Cu2SnSb (Amm2)

Cu2SnSb was built from Au2SnSb (Pmc21) by replacing Au by Cu.

How was it computed?
PBEsol: plane-wave DFT (VASP), gave the structure
PET-OMat-S: machine-learned potential, relaxed for itself

Computing times, on virtual CPUs of a shared AMD EPYC server
Method | k-points | One run
PBEsol (VASP) | 9×8×3 | not given
r2SCAN (GPAW) | 9×8×3 | 3.6 min on 8 CPUs
mBEEF (VASP) | 9×8×3 | not given
PET-OMat-S | n/a | under 1 s on 1 CPU
One run is the wall time to compute the 8-atom cell from scratch, at fixed geometry with those k-points, plus any analysis of its bands, orbitals and charges, which differs between methods.

In a related crystal, the density of states within 0.4 eV of E_F still moved on a denser k-mesh. The density of states is a broadened average over interpolated bands, and can be 20% or more from the value at the Fermi level itself.

What does the calculation predict?
Formation energy (eV/atom): PBEsol gives 0.030, PET-OMat-S gives 0.063
Volume per atom (Å³): PBEsol gives 18.14, PET-OMat-S gives 18.85
Bulk modulus (GPa): PET-OMat-S gives 74
Density of states within 0.4 eV of E_F (states/eV per atom): PBEsol gives 0.43

It has no band gap in PBEsol.

What is known of its stability?
At 0 K, PET-OMat-S finds no imaginary vibration in a supercell of 32 atoms. In PBEsol it is unstable against its elements.

Where are the atoms?
The crystal is orthorhombic (Amm2). Its 8-atom cell in extended XYZ format, in Å:
8
Lattice="4.0108 0 0 0 3.8052 0 0 0 9.5061" pbc="T T T"
Sn 0 0.951 7.03
Sn 0 2.854 2.276
Sb 2.005 0.951 4.357
Sb 2.005 2.854 9.11
Cu 0 0.951 0.204
Cu 0 2.854 4.957
Cu 2.005 0.951 1.663
Cu 2.005 2.854 6.416